Relaxed structures: Ta2NbN3

Biaxial strain was applied to Ta2NbN3 in the (001) plane. Positive strain is tensile. Indices refer to the conventional cell of the ordered crystal (Cm). On the hexagonal axes of the simpler crystal in which Nb and Ta aren't told apart, (001) is of the type {10-11}. The atoms and the rest of the lattice relaxed, so that the only stress is the imposed one.

Ta2NbN3 (Cm), relaxed in revTPSS (VASP):
{"group": "Cm", "cell": {"a": 7.717, "b": 2.944, "c": 5.865, "beta": 101.8}, "sites": [["N", "2a", 0.1111, 0, 0.7743], ["N", "2a", 0.2792, 0.5, 0.4494], ["N", "2a", 0.443, 0, 0.1097], ["Nb", "2a", 0.1662, 0, 0.1675], ["Ta", "2a", 0.0001, 0.5, 0.4991], ["Ta", "2a", 0.3337, 0.5, 0.8335]]}

Ta2NbN3 (Cm), -2% biaxial strain in the (001) plane, relaxed in PBEsol (VASP):
{"group": "Cm", "cell": {"a": 7.504, "b": 2.87, "c": 5.89, "beta": 101.64}, "sites": [["N", "2a", 0.1111, 0, 0.7763], ["N", "2a", 0.2779, 0.5, 0.4466], ["N", "2a", 0.4438, 0, 0.1105], ["Nb", "2a", 0.1665, 0, 0.1672], ["Ta", "2a", 0.0001, 0.5, 0.4989], ["Ta", "2a", 0.3339, 0.5, 0.8337]]}

Ta2NbN3 (Cm), -2% biaxial strain in the (001) plane, relaxed in PBE (SIESTA):
{"group": "Cm", "cell": {"a": 7.581, "b": 2.899, "c": 5.951, "beta": 101.65}, "sites": [["N", "2a", 0.1111, 0, 0.7757], ["N", "2a", 0.2782, 0.5, 0.4474], ["N", "2a", 0.4435, 0, 0.1102], ["Nb", "2a", 0.1664, 0, 0.1674], ["Ta", "2a", 0.0001, 0.5, 0.499], ["Ta", "2a", 0.3339, 0.5, 0.8337]]}

Ta2NbN3 (Cm), -1% biaxial strain in the (001) plane, relaxed in PBEsol (VASP):
{"group": "Cm", "cell": {"a": 7.581, "b": 2.899, "c": 5.858, "beta": 101.82}, "sites": [["N", "2a", 0.1112, 0, 0.7763], ["N", "2a", 0.278, 0.5, 0.4466], ["N", "2a", 0.4439, 0, 0.1106], ["Nb", "2a", 0.1664, 0, 0.1672], ["Ta", "2a", 0, 0.5, 0.4989], ["Ta", "2a", 0.3338, 0.5, 0.8337]]}

Ta2NbN3 (Cm), -1% biaxial strain in the (001) plane, relaxed in PBE (SIESTA):
{"group": "Cm", "cell": {"a": 7.658, "b": 2.929, "c": 5.918, "beta": 101.83}, "sites": [["N", "2a", 0.1112, 0, 0.7758], ["N", "2a", 0.2783, 0.5, 0.4473], ["N", "2a", 0.4436, 0, 0.1103], ["Nb", "2a", 0.1663, 0, 0.1673], ["Ta", "2a", 0, 0.5, 0.4989], ["Ta", "2a", 0.3338, 0.5, 0.8337]]}

Ta2NbN3 (Cm), +1% biaxial strain in the (001) plane, relaxed in PBEsol (VASP):
{"group": "Cm", "cell": {"a": 7.734, "b": 2.958, "c": 5.799, "beta": 102.18}, "sites": [["N", "2a", 0.1113, 0, 0.7761], ["N", "2a", 0.2782, 0.5, 0.4464], ["N", "2a", 0.4439, 0, 0.1104], ["Nb", "2a", 0.1663, 0, 0.1674], ["Ta", "2a", 0.3337, 0.5, 0.834], ["Ta", "2a", 0.4999, 0, 0.4991]]}

Ta2NbN3 (Cm), +1% biaxial strain in the (001) plane, relaxed in PBE (SIESTA):
{"group": "Cm", "cell": {"a": 7.813, "b": 2.988, "c": 5.858, "beta": 102.2}, "sites": [["N", "2a", 0.1113, 0, 0.7756], ["N", "2a", 0.2785, 0.5, 0.4471], ["N", "2a", 0.4436, 0, 0.1103], ["Nb", "2a", 0.1663, 0, 0.1674], ["Ta", "2a", 0.3337, 0.5, 0.8339], ["Ta", "2a", 0.4999, 0, 0.499]]}

Ta2NbN3 (Cm), +2% biaxial strain in the (001) plane, relaxed in PBEsol (VASP):
{"group": "Cm", "cell": {"a": 7.81, "b": 2.987, "c": 5.772, "beta": 102.37}, "sites": [["N", "2a", 0.1113, 0, 0.7759], ["N", "2a", 0.2782, 0.5, 0.4462], ["N", "2a", 0.4438, 0, 0.1103], ["Nb", "2a", 0.1663, 0, 0.1676], ["Ta", "2a", 0.3337, 0.5, 0.8342], ["Ta", "2a", 0.4999, 0, 0.4993]]}

Ta2NbN3 (Cm), +2% biaxial strain in the (001) plane, relaxed in revTPSS (VASP):
{"group": "Cm", "cell": {"a": 7.872, "b": 3.003, "c": 5.811, "beta": 102.17}, "sites": [["N", "2a", 0.1111, 0, 0.7738], ["N", "2a", 0.2794, 0.5, 0.4489], ["N", "2a", 0.443, 0, 0.1096], ["Nb", "2a", 0.1662, 0, 0.1678], ["Ta", "2a", 0.3337, 0.5, 0.8339], ["Ta", "2a", 0.5, 0, 0.4994]]}

Ta2NbN3 (Cm), +2% biaxial strain in the (001) plane, relaxed in PBE (SIESTA):
{"group": "Cm", "cell": {"a": 7.89, "b": 3.018, "c": 5.83, "beta": 102.39}, "sites": [["N", "2a", 0.1113, 0, 0.7753], ["N", "2a", 0.2785, 0.5, 0.4469], ["N", "2a", 0.4436, 0, 0.1102], ["Nb", "2a", 0.1663, 0, 0.1676], ["Ta", "2a", 0.3337, 0.5, 0.8341], ["Ta", "2a", 0.4999, 0, 0.4991]]}

Ta2NbN3 (Cm), +2% biaxial strain in the (001) plane, other dimensions held, relaxed in PBEsol (VASP):
{"group": "Cm", "cell": {"a": 7.81, "b": 2.987, "c": 5.832, "beta": 102.23}, "sites": [["N", "2a", 0.1113, 0, 0.776], ["N", "2a", 0.2783, 0.5, 0.4465], ["N", "2a", 0.4438, 0, 0.1104], ["Nb", "2a", 0.1663, 0, 0.1674], ["Ta", "2a", 0.3337, 0.5, 0.8339], ["Ta", "2a", 0.4999, 0, 0.4991]]}

Ta2NbN3 (Cm), +2% biaxial strain in the (001) plane, other dimensions held, relaxed in PBE (SIESTA):
{"group": "Cm", "cell": {"a": 7.89, "b": 3.018, "c": 5.893, "beta": 102.25}, "sites": [["N", "2a", 0.1112, 0, 0.7754], ["N", "2a", 0.2786, 0.5, 0.4472], ["N", "2a", 0.4435, 0, 0.1102], ["Nb", "2a", 0.1663, 0, 0.1675], ["Ta", "2a", 0.3338, 0.5, 0.8339], ["Ta", "2a", 0.5, 0, 0.499]]}
